Crystal record: Zn7S5Te2 (R3m)

Zn7S5Te2 was modelled from Cd7S5Te2 (R3m; itself made from CdS by substitution) by replacing Cd by Zn.

Structure relaxed by r2SCAN in our DFT code. Relaxed separately: the hybrid HSE06 (our DFT code).

Computing times, on virtual CPUs of a shared AMD EPYC server
Method | k-points | One run
r2SCAN (our DFT code) | 8×8×8 | 2.4 min on 2 CPUs
HSE03 (our DFT code) | 4×4×4 | 58 s on 4 CPUs
HSE06 (our DFT code) | 4×4×4 | 90 s on 4 CPUs
One run is the wall time to compute the 14-atom cell from scratch, at fixed geometry with those k-points, plus any analysis of its bands, orbitals and charges, which differs between methods. Semilocal runs correct the energies, forces and stresses of HSE06 (our DFT code) for a coarse k-mesh, and a single run's time leaves them out.

Spin-orbit coupling is left out of the properties listed below, though the crystal holds Te. The formation energy's elemental references include the S8 molecule. For the thermal conductivity, force constants were fitted to randomly displaced supercells, with k-meshes of their own, for the phonons' Boltzmann equation with three-phonon, four-phonon and isotope scattering. The crystal is perfect, ordered and at its 0 K volume, and conduction and scattering by electrons are left out. With r2SCAN or PBEsol, half of about 90 measured crystals came within a fifth and nine in ten within a factor of 2, not counting the softest and most anharmonic, for which no value is given. A random alloy can conduct several times less than an ordered one, and tens of times less if its masses differ widely. A learned potential lacks long-range dipole forces, and is typically 10 to 25% from DFT. The HSE06 k-mesh is coarse, which can put its gap about 0.1 eV off.

Trigonal, R3m (No. 160, hexagonal axes), with a = 3.961 Å, c = 67.988 Å
S 3a (0, 0, 0.0315), 3a (0, 0, 0.4644), 3a (0, 0, 0.8973), 3a (0, 0, 0.6087), 3a (0, 0, 0.3201)
Zn 3a (0, 0, 0.9971), 3a (0, 0, 0.7085), 3a (0, 0, 0.4304), 3a (0, 0, 0.1414), 3a (0, 0, 0.8633), 3a (0, 0, 0.5743), 3a (0, 0, 0.2857)
Te 3a (0, 0, 0.7473), 3a (0, 0, 0.1802)

Band gap (eV): r2SCAN gives 0.70, HSE06 gives 1.15
Formation energy (eV/atom): r2SCAN gives −0.805, HSE06 gives −0.808
Volume per atom (Å³): r2SCAN gives 22.00, HSE06 gives 22.39
Mean lattice thermal conductivity at 300 K (W/(m K)): r2SCAN gives 9.17

In r2SCAN the gap is direct; the valence edge is mainly Te p; the conduction edge is mainly Zn s and S s. Local-orbital LDA in the program CP2K disagrees on the band gap, giving 0.04 eV. PBEsol in our DFT code disagrees on the band gap, giving 0.18 eV.

At 0 K, r2SCAN finds no imaginary vibration at the zone centre.